Relaxed structures: SnSi2Ge3

In SnSi2Ge3, a fraction x of the Sn atoms was replaced by Pb. Every composition used one cell of 12 atoms with 2 of these sites, and the atoms and the lattice relaxed.

PbSi2Ge3 (Cm), relaxed in PBEsol:
{"group": "Cm", "cell": {"a": 7.1, "b": 12.234, "c": 4.054, "beta": 124.77}, "sites": [["Ge", "2a", 0.2954, 0, 0.7949], ["Ge", "4b", 0.2293, 0.3178, 0.7293], ["Pb", "2a", 0.4962, 0.5, 0.9961], ["Si", "4b", 0.4999, 0.1697, 0.0002]]}
